Relaxed structures: LaY5Al4

One point defect at a time was put into LaY5Al4: Al vacancy (site 1 of 2); Y vacancy (site 3 of 3); La vacancy. The perfect cell has 40 atoms. Its lattice was held, and the atoms relaxed.

A neutral Al vacancy (site 1 of 2) in LaY5Al4 (P4/mmm), 40-atom cell, relaxed in r2SCAN:
{"group": "I4mm", "cell": {"a": 7.173, "c": 40.309}, "sites": [["Al", "2a", 0, 0, 0.2046], ["Al", "2a", 0, 0, 0.2945], ["Al", "2a", 0, 0, 0.3865], ["Al", "2a", 0, 0, 0.6152], ["Al", "2a", 0, 0, 0.702], ["Al", "2a", 0, 0, 0.7954], ["Al", "2a", 0, 0, 0.8865], ["Al", "4b", 0, 0.5, 0.114], ["Al", "4b", 0, 0.5, 0.2036], ["Al", "4b", 0, 0.5, 0.2948], ["Al", "4b", 0, 0.5, 0.3865], ["La", "2a", 0, 0, 0.5027], ["La", "2a", 0, 0, 0.998], ["La", "4b", 0, 0.5, 0.0021], ["Y", "8c", 0.2435, 0.2435, 0.1587], ["Y", "8c", 0.2469, 0.2469, 0.0706], ["Y", "8c", 0.2481, 0.2481, 0.7494], ["Y", "8c", 0.2494, 0.2494, 0.3402], ["Y", "8c", 0.2498, 0.2498, 0.4313]]}

A neutral Al vacancy (site 1 of 2) in LaY5Al4 (P4/mmm), 40-atom cell, relaxed in PBEsol:
{"group": "I4mm", "cell": {"a": 7.094, "c": 39.274}, "sites": [["Al", "2a", 0, 0, 0.2043], ["Al", "2a", 0, 0, 0.2947], ["Al", "2a", 0, 0, 0.3886], ["Al", "2a", 0, 0, 0.6134], ["Al", "2a", 0, 0, 0.7009], ["Al", "2a", 0, 0, 0.796], ["Al", "2a", 0, 0, 0.8882], ["Al", "4b", 0, 0.5, 0.1121], ["Al", "4b", 0, 0.5, 0.2028], ["Al", "4b", 0, 0.5, 0.2952], ["Al", "4b", 0, 0.5, 0.3885], ["La", "2a", 0, 0, 0.5025], ["La", "2a", 0, 0, 0.9986], ["La", "4b", 0, 0.5, 0.002], ["Y", "8c", 0.2426, 0.2426, 0.1573], ["Y", "8c", 0.2458, 0.2458, 0.0679], ["Y", "8c", 0.2475, 0.2475, 0.7492], ["Y", "8c", 0.249, 0.249, 0.3413], ["Y", "8c", 0.2498, 0.2498, 0.9343]]}

A neutral Y vacancy (site 3 of 3) in LaY5Al4 (P4/mmm), 40-atom cell, relaxed in r2SCAN:
{"group": "I4mm", "cell": {"a": 7.173, "c": 40.309}, "sites": [["Al", "8c", 0.2094, 0.2094, 0.3694], ["Al", "8c", 0.2102, 0.2102, 0.4486], ["Al", "8c", 0.2284, 0.2284, 0.0431], ["Al", "8c", 0.2453, 0.2453, 0.6371], ["La", "8c", 0.2274, 0.2274, 0.7518], ["Y", "2a", 0, 0, 0.094], ["Y", "2a", 0, 0, 0.1837], ["Y", "2a", 0, 0, 0.3126], ["Y", "2a", 0, 0, 0.5051], ["Y", "2a", 0, 0, 0.5882], ["Y", "2a", 0, 0, 0.6825], ["Y", "2a", 0, 0, 0.8265], ["Y", "2a", 0, 0, 0.9087], ["Y", "2a", 0, 0, 0.9904], ["Y", "4b", 0, 0.5, 0.0892], ["Y", "4b", 0, 0.5, 0.1816], ["Y", "4b", 0, 0.5, 0.3229], ["Y", "4b", 0, 0.5, 0.4097], ["Y", "4b", 0, 0.5, 0.4966]]}

A neutral Y vacancy (site 3 of 3) in LaY5Al4 (P4/mmm), 40-atom cell, relaxed in PBEsol:
{"group": "I4mm", "cell": {"a": 7.094, "c": 39.274}, "sites": [["Al", "8c", 0.2111, 0.2111, 0.3677], ["Al", "8c", 0.2128, 0.2128, 0.4482], ["Al", "8c", 0.2333, 0.2333, 0.0436], ["Al", "8c", 0.2498, 0.2498, 0.6385], ["La", "8c", 0.2307, 0.2307, 0.7518], ["Y", "2a", 0, 0, 0.0935], ["Y", "2a", 0, 0, 0.1868], ["Y", "2a", 0, 0, 0.3107], ["Y", "2a", 0, 0, 0.5044], ["Y", "2a", 0, 0, 0.5899], ["Y", "2a", 0, 0, 0.6834], ["Y", "2a", 0, 0, 0.8243], ["Y", "2a", 0, 0, 0.908], ["Y", "2a", 0, 0, 0.9911], ["Y", "4b", 0, 0.5, 0.0903], ["Y", "4b", 0, 0.5, 0.1842], ["Y", "4b", 0, 0.5, 0.3202], ["Y", "4b", 0, 0.5, 0.4087], ["Y", "4b", 0, 0.5, 0.4966]]}

A neutral La vacancy in LaY5Al4 (P4/mmm), 40-atom cell, relaxed in r2SCAN:
{"group": "Cm", "cell": {"a": 10.143, "b": 40.309, "c": 7.173, "beta": 135.0}, "sites": [["Al", "4b", 0.0281, 0.2964, 0.0554], ["Al", "4b", 0.0285, 0.2968, 0.4977], ["Al", "4b", 0.0329, 0.1098, 0.0647], ["Al", "4b", 0.0356, 0.1089, 0.5002], ["Al", "4b", 0.4603, 0.1081, 0.9199], ["Al", "4b", 0.4652, 0.1089, 0.4999], ["Al", "4b", 0.4696, 0.2968, 0.9383], ["Al", "4b", 0.47, 0.2968, 0.4979], ["La", "2a", 0.0303, 0.5, 0.0601], ["La", "2a", 0.0848, 0.5, 0.5507], ["La", "2a", 0.4671, 0.5, 0.5497], ["Y", "4b", 0.2383, 0.0509, 0.4759], ["Y", "4b", 0.2462, 0.4272, 0.4917], ["Y", "4b", 0.2469, 0.3502, 0.4931], ["Y", "4b", 0.2488, 0.343, 0.9974], ["Y", "4b", 0.2491, 0.2433, 0.4974], ["Y", "4b", 0.2491, 0.25, 0.9975], ["Y", "4b", 0.2494, 0.157, 0.9975], ["Y", "4b", 0.2495, 0.0663, 0.0013], ["Y", "4b", 0.2502, 0.1639, 0.4998], ["Y", "4b", 0.2525, 0.4336, 0.0013]]}

A neutral La vacancy in LaY5Al4 (P4/mmm), 40-atom cell, relaxed in PBEsol:
{"group": "Cm", "cell": {"a": 10.033, "b": 39.274, "c": 7.094, "beta": 135.0}, "sites": [["Al", "4b", 0.0198, 0.2964, 0.0387], ["Al", "4b", 0.0204, 0.2968, 0.4987], ["Al", "4b", 0.0258, 0.1095, 0.0509], ["Al", "4b", 0.0295, 0.1085, 0.5009], ["Al", "4b", 0.4667, 0.1074, 0.9325], ["Al", "4b", 0.4723, 0.1085, 0.5011], ["Al", "4b", 0.4785, 0.2969, 0.9561], ["Al", "4b", 0.4791, 0.2968, 0.4987], ["La", "2a", 0.0271, 0.5, 0.0535], ["La", "2a", 0.0753, 0.5, 0.542], ["La", "2a", 0.4676, 0.5, 0.5425], ["Y", "4b", 0.2388, 0.0515, 0.4769], ["Y", "4b", 0.2473, 0.3487, 0.4937], ["Y", "4b", 0.2474, 0.4287, 0.494], ["Y", "4b", 0.2487, 0.3434, 0.998], ["Y", "4b", 0.2492, 0.0645, 0.0017], ["Y", "4b", 0.2494, 0.2451, 0.498], ["Y", "4b", 0.2496, 0.25, 0.9985], ["Y", "4b", 0.2501, 0.1566, 0.998], ["Y", "4b", 0.2504, 0.1624, 0.4999], ["Y", "4b", 0.2534, 0.4355, 0.0017]]}
